Relaxed structures: CsAgCl2

Films of CsAgCl2 with (001) faces were cut to different thicknesses. Each has the bulk's composition, and bare surfaces. The in-plane lattice was held at the bulk's, and all atoms relaxed.

CsAgCl2 (Cmcm), relaxed in r2SCAN (VASP):
{"group": "Cmcm", "cell": {"a": 4.414, "b": 19.257, "c": 5.646}, "sites": [["Ag", "4c", 0, 0.2003, 0.75], ["Cl", "4c", 0, 0.0689, 0.75], ["Cl", "4c", 0, 0.2252, 0.25], ["Cs", "4c", 0, 0.4156, 0.75]]}

The (001) surface of CsAgCl2 (Cmcm), 5.5 Å film, relaxed in r2SCAN (VASP):
8
Lattice="9.8809 0.0223 0 -0.9956 4.3003 0 0 0 15.7692" pbc="T T F"
Cl 4.615 3.334 6.315
Cl 1.303 0.302 6.571
Cs 7.869 1.822 6.551
Ag 3.75 0.868 6.691
Ag 5.135 3.454 9.078
Cs 1.016 2.501 9.218
Cl 7.582 4.021 9.198
Cl 4.27 0.989 9.454

The (001) surface of CsAgCl2 (Cmcm), 5.5 Å film, relaxed in PBEsol (GPAW):
8
Lattice="9.6863 0.0033 0 -0.9842 4.2507 0 0 0 15.7692" pbc="T T F"
Cl 4.472 3.275 6.349
Cl 1.253 0.29 6.582
Cs 7.671 1.776 6.611
Ag 3.658 0.847 6.701
Ag 5.044 3.407 9.068
Cs 1.031 2.478 9.159
Cl 7.449 3.964 9.187
Cl 4.23 0.979 9.42

The (001) surface of CsAgCl2 (Cmcm), 8.3 Å film, relaxed in r2SCAN (VASP):
12
Lattice="9.8809 0.0223 0 -0.9956 4.3003 0 0 0 18.5383" pbc="T T F"
Cl 4.603 3.331 6.295
Cl 1.249 0.289 6.531
Ag 3.7 0.857 6.51
Cs 7.866 1.821 6.539
Cl 4.295 0.994 9.269
Cs 1.149 2.531 9.269
Ag 5.095 3.445 9.269
Cl 7.547 4.013 9.269
Cl 1.249 0.289 12.008
Ag 3.7 0.857 12.029
Cs 7.866 1.821 12
Cl 4.603 3.331 12.243

The (001) surface of CsAgCl2 (Cmcm), 8.3 Å film, relaxed in PBEsol (GPAW):
12
Lattice="9.6863 0.0033 0 -0.9842 4.2507 0 0 0 18.5383" pbc="T T F"
Cl 4.468 3.274 6.344
Cl 1.209 0.28 6.585
Ag 3.62 0.838 6.559
Cs 7.69 1.78 6.606
Cl 4.258 0.986 9.269
Cs 1.168 2.51 9.269
Ag 5.013 3.4 9.269
Cl 7.42 3.957 9.269
Cs 7.69 1.78 11.932
Cl 1.209 0.28 11.953
Ag 3.62 0.838 11.98
Cl 4.468 3.274 12.194

The (001) surface of CsAgCl2 (Cmcm), 11.1 Å film, relaxed in r2SCAN (VASP):
16
Lattice="9.8809 0.0223 0 -0.9956 4.3003 0 0 0 21.3075" pbc="T T F"
Cl 4.64 3.34 6.246
Cl 1.278 0.296 6.513
Ag 3.728 0.863 6.51
Cs 7.912 1.832 6.514
Ag 5.118 3.45 9.086
Cl 7.574 4.019 9.24
Cl 4.288 0.993 9.251
Cs 1.148 2.531 9.255
Cl 1.311 0.304 12.067
Cs 7.737 1.791 12.053
Cl 4.597 3.33 12.057
Ag 3.767 0.872 12.221
Cs 0.974 2.491 14.793
Ag 5.157 3.459 14.797
Cl 7.607 4.027 14.795
Cl 4.245 0.983 15.062

The (001) surface of CsAgCl2 (Cmcm), 11.1 Å film, relaxed in PBEsol (GPAW):
16
Lattice="9.6863 0.0033 0 -0.9842 4.2507 0 0 0 21.3075" pbc="T T F"
Cl 4.493 3.28 6.32
Cl 1.227 0.284 6.588
Ag 3.637 0.842 6.577
Cs 7.721 1.788 6.616
Ag 5.029 3.404 9.119
Cl 4.245 0.983 9.266
Cs 1.158 2.507 9.268
Cl 7.437 3.961 9.278
Cl 1.265 0.293 12.03
Cs 7.544 1.747 12.039
Cl 4.457 3.271 12.041
Ag 3.673 0.85 12.189
Cs 0.981 2.466 14.691
Ag 5.066 3.412 14.73
Cl 7.475 3.97 14.719
Cl 4.209 0.974 14.987
